Monoclinic Mn2VS4 from first principles

The starting structure is a calculated one from the Open Quantum Materials Database.

Structure relaxed by PBEsol in the program Quantum ESPRESSO. Also run on that structure: the hybrid HSE06 (VASP). Relaxed separately: the machine-learned potential SevenNet-0 and r2SCAN (VASP).

Computing times, on virtual CPUs of a shared AMD EPYC server
Method | k-points | One run
PBEsol (Quantum ESPRESSO) | 11×7×11 | 7.3 min on 16 CPUs
r2SCAN (VASP) | 11×7×11 | not given
TM (VASP) | 11×7×11 | not given
HSE06 (VASP) | 6×4×6 | not given
SevenNet-0 | n/a | under 1 s on 1 CPU
PBEsol+DMFT (w2dynamics) | 10×6×10 | not given
One run is the wall time to compute the 7-atom cell from scratch, at fixed geometry with those k-points, plus any analysis of its bands, orbitals and charges, which differs between methods. DMFT's k-points and times are for primitive cells, which can have fewer atoms, and one run covers its bands and all the iterations of its loop.

The formation energy's elemental references include antiferromagnetic fcc Mn and the S8 molecule. The density of states is a broadened average over interpolated bands, and can be 20% or more from the value at the Fermi level itself. The spins were started parallel, and another order may lie lower.

Property | Method and value
Formation energy (eV/atom) | PBEsol gives −0.802, SevenNet-0 gives −0.677
Spin moment per atom (μB) | PBEsol gives 0.74, HSE06 gives 1.28, r2SCAN gives 1.57
Volume per atom (Å³) | PBEsol gives 14.25, SevenNet-0 gives 15.01
Bulk modulus (GPa) | SevenNet-0 gives 56
Density of states at E_F (states/eV per atom) | PBEsol gives 0.76, r2SCAN gives 0.39

It has no band gap in PBEsol, and the states at the Fermi level are mainly Mn d and V d. Dynamical mean-field theory (PBEsol+DMFT in w2dynamics; U = 6 eV and J = 0.76 eV on Mn d; U = 4.9 eV and J = 0.64 eV on V d; a static U of 3 eV on S p) describes the paramagnet at 600 K. Such results depend on U and J, and some true Mott insulators stay metals. The paramagnet is a bad metal, in which d electrons of Mn scatter too strongly to form quasiparticles, so it has no mass enhancement. It has unscreened d moments of up to 2.4 μB.

At 0 K, SevenNet-0 finds it unstable, with imaginary vibration at the zone centre (down to 73i cm⁻¹).

data_Mn2VS4
_symmetry_space_group_name_H-M 'C2/m'
_symmetry_Int_Tables_number 12
_cell_length_a 11.983
_cell_length_b 3.209
_cell_length_c 5.846
_cell_angle_alpha 90
_cell_angle_beta 117.44
_cell_angle_gamma 90
loop_
_atom_site_label
_atom_site_fract_x
_atom_site_fract_y
_atom_site_fract_z
S1 0.1162 0 0.4478
S2 0.3627 0 0.0304
V1 0 0 0
Mn1 0.2585 0 0.2919